Relaxed structures: Al2SeS

Biaxial strain was applied to a sheet of Al2SeS in its plane. Positive strain is tensile. Only the atoms relaxed in the strained cells.

A sheet of Al2SeS, -1.5% biaxial strain in its plane, relaxed in PBEsol (GPAW):
4
Lattice="1.7879 3.0968 0 -3.5759 0 0 0 0 17.8717" pbc="T T F"
Se 0 2.065 6.483
Al 0 0 7.73
Al 0 0 10.316
S 0 2.065 11.381

A sheet of Al2SeS, -0.75% biaxial strain in its plane, relaxed in PBEsol (GPAW):
4
Lattice="1.8015 3.1204 0 -3.6031 0 0 0 0 17.8717" pbc="T T F"
Se 0 2.08 6.496
Al 0 0 7.731
Al 0 0 10.316
S 0 2.08 11.367

A sheet of Al2SeS, +0.75% biaxial strain in its plane, relaxed in PBEsol (GPAW):
4
Lattice="1.8288 3.1675 0 -3.6575 0 0 0 0 17.8717" pbc="T T F"
Se 0 2.112 6.524
Al 0 0 7.732
Al 0 0 10.315
S 0 2.112 11.34

A sheet of Al2SeS, +1.5% biaxial strain in its plane, relaxed in PBEsol (GPAW):
4
Lattice="1.8424 3.1911 0 -3.6848 0 0 0 0 17.8717" pbc="T T F"
Se 0 2.127 6.537
Al 0 0 7.733
Al 0 0 10.315
S 0 2.127 11.325
